Relaxed structures: KMnTe2

In KMnTe2, every Te atom was replaced by S or Se. Each began in the structure of KMnTe2, and the atoms and the lattice relaxed within its symmetry.

KMnTe2 (I-4m2), spin-polarized, relaxed in PBEsol (our DFT code):
{"group": "I-4m2", "cell": {"a": 4.302, "c": 13.526}, "sites": [["K", "2a", 0, 0, 0], ["Mn", "2c", 0, 0.5, 0.25], ["Te", "4e", 0, 0, 0.3567]]}

KMnTe2 (I-4m2), spin-polarized, relaxed in optB88-vdW (VASP):
{"group": "I-4m2", "cell": {"a": 4.265, "c": 14.309}, "sites": [["K", "2a", 0, 0, 0], ["Mn", "2c", 0, 0.5, 0.25], ["Te", "4e", 0, 0, 0.3574]]}

KMnTe2 (I-4m2), spin-polarized, relaxed in r2SCAN (our DFT code) (doubtful: it relaxed to a cell whose proportions differ from the given one's by over 8%):
{"group": "I-4m2", "cell": {"a": 4.228, "c": 15.063}, "sites": [["K", "2a", 0, 0, 0], ["Mn", "2c", 0, 0.5, 0.25], ["Te", "4e", 0, 0, 0.3577]]}

KMnTe2 (I-4m2), spin-polarized, relaxed in LDA (SIESTA):
{"group": "I-4m2", "cell": {"a": 4.31, "c": 12.584}, "sites": [["K", "2a", 0, 0, 0], ["Mn", "2c", 0, 0.5, 0.25], ["Te", "4e", 0, 0, 0.3589]]}

KMnS2 (I-4m2), spin-polarized, not the ground state, relaxed in PBEsol (our DFT code):
{"group": "I-4m2", "cell": {"a": 3.674, "c": 13.057}, "sites": [["K", "2a", 0, 0, 0], ["Mn", "2c", 0, 0.5, 0.25], ["S", "4e", 0, 0, 0.3515]]}

KMnS2 (I-4m2), spin-polarized, not the ground state, relaxed in r2SCAN (our DFT code):
{"group": "I-4m2", "cell": {"a": 3.723, "c": 13.386}, "sites": [["K", "2a", 0, 0, 0], ["Mn", "2c", 0, 0.5, 0.25], ["S", "4e", 0, 0, 0.3526]]}

KMnSe2 (I-4m2), spin-polarized, relaxed in optB88-vdW (VASP):
{"group": "I-4m2", "cell": {"a": 3.917, "c": 13.645}, "sites": [["K", "2a", 0, 0, 0], ["Mn", "2c", 0, 0.5, 0.25], ["Se", "4e", 0, 0, 0.3555]]}

KMnSe2 (I-4m2), spin-polarized, relaxed in HISS (our DFT code) (doubtful: it relaxed to a cell whose proportions differ from the given one's by over 8%):
{"group": "I-4m2", "cell": {"a": 3.846, "c": 14.925}, "sites": [["K", "2a", 0, 0, 0], ["Mn", "2c", 0, 0.5, 0.25], ["Se", "4e", 0, 0, 0.3585]]}

KMnSe2 (I-4m2), spin-polarized, relaxed in LDA (SIESTA):
{"group": "I-4m2", "cell": {"a": 3.815, "c": 13.072}, "sites": [["K", "2a", 0, 0, 0], ["Mn", "2c", 0, 0.5, 0.25], ["Se", "4e", 0, 0, 0.358]]}

KMnSe2 (I-4m2), held on the lattice of KMnTe2, spin-polarized, relaxed in PBEsol (our DFT code):
{"group": "I-4m2", "cell": {"a": 4.302, "c": 13.527}, "sites": [["K", "2a", 0, 0, 0], ["Mn", "2c", 0, 0.5, 0.25], ["Se", "4e", 0, 0, 0.3373]]}

KMnSe2 (I-4m2), held on the lattice of KMnTe2, spin-polarized, relaxed in r2SCAN (our DFT code) (doubtful: it relaxed to a cell whose proportions differ from the given one's by over 8%):
{"group": "I-4m2", "cell": {"a": 4.227, "c": 15.074}, "sites": [["K", "2a", 0, 0, 0], ["Mn", "2c", 0, 0.5, 0.25], ["Se", "4e", 0, 0, 0.3436]]}
